Hexagonal Ti6ZnSb2 from first principles

This crystal was derived from Ti6PdSb2 (P-62m) by replacing Pd by Zn.

Method
We optimised the atoms and lattice with plane-wave r2SCAN in our DFT code, keeping the symmetry. For comparison we relaxed it with the hybrid HSE06 (our DFT code) and PBEsol (our DFT code).

Computing times, on virtual CPUs of a shared AMD EPYC server
Method | k-points | One run
r2SCAN (our DFT code) | 5×5×9 | 51 s on 1 CPU
PBEsol (our DFT code) | 5×5×9 | 27 s on 1 CPU
rMS-RPBEl (VASP) | 5×5×9 | not given
HSE06 (our DFT code) | 5×5×9 | 66 s on 6 CPUs
HISS+SOC (our DFT code) | 5×5×9 | 4 min on 16 CPUs
One run is the wall time to compute the 9-atom cell from scratch, at fixed geometry with those k-points, plus any analysis of its bands, orbitals and charges, which differs between methods.

The resistivity is only the part that phonons cause in a perfect, ordered crystal, by the Boltzmann equation with harmonic phonons and no thermal expansion. In tests, half of 74 compounds measured 1.1 to 2 times r2SCAN's value, or 1.2 to 2.1 times PBEsol's, in part from their defects. A quarter measured more, carbides often several times as much, and a few about a third less than was computed. The mean over directions is the inverse of the mean conductivity, and is near a polycrystal's value. HSE06 tends to make a metal's bands too wide and its moments too large, so a GGA is often nearer to measurement.

Properties
Property | r2SCAN | HSE06 | PBEsol
Formation energy (eV/atom) | −0.426 | −0.408 | −0.407
Volume per atom (Å³) | 17.95 | 17.74 | 17.48
Resistivity from phonons at 300 K (mean over directions), in μΩ cm | 53.4 | n/a | 47.8
Bulk modulus (GPa) | n/a | n/a | 125

It has no band gap in r2SCAN, and the states at the Fermi level are mainly Ti d. It has none in HSE06 or HISS+SOC either.

Stability
At 0 K, r2SCAN finds no imaginary vibration in a supercell of 144 atoms.

Structure
The crystal is hexagonal (P-62m). Its primitive cell in extended XYZ format, in Å:
9
Lattice="7.1652 0 0 -3.5826 6.2053 0 0 0 3.6328" pbc="T T T"
Ti 2.844 0 0
Ti 2.161 3.742 0
Ti -1.422 2.463 0
Ti 5.438 0 1.816
Ti 0.864 1.496 1.816
Ti -2.719 4.71 1.816
Zn 0 0 0
Sb 0 4.137 1.816
Sb 3.583 2.068 1.816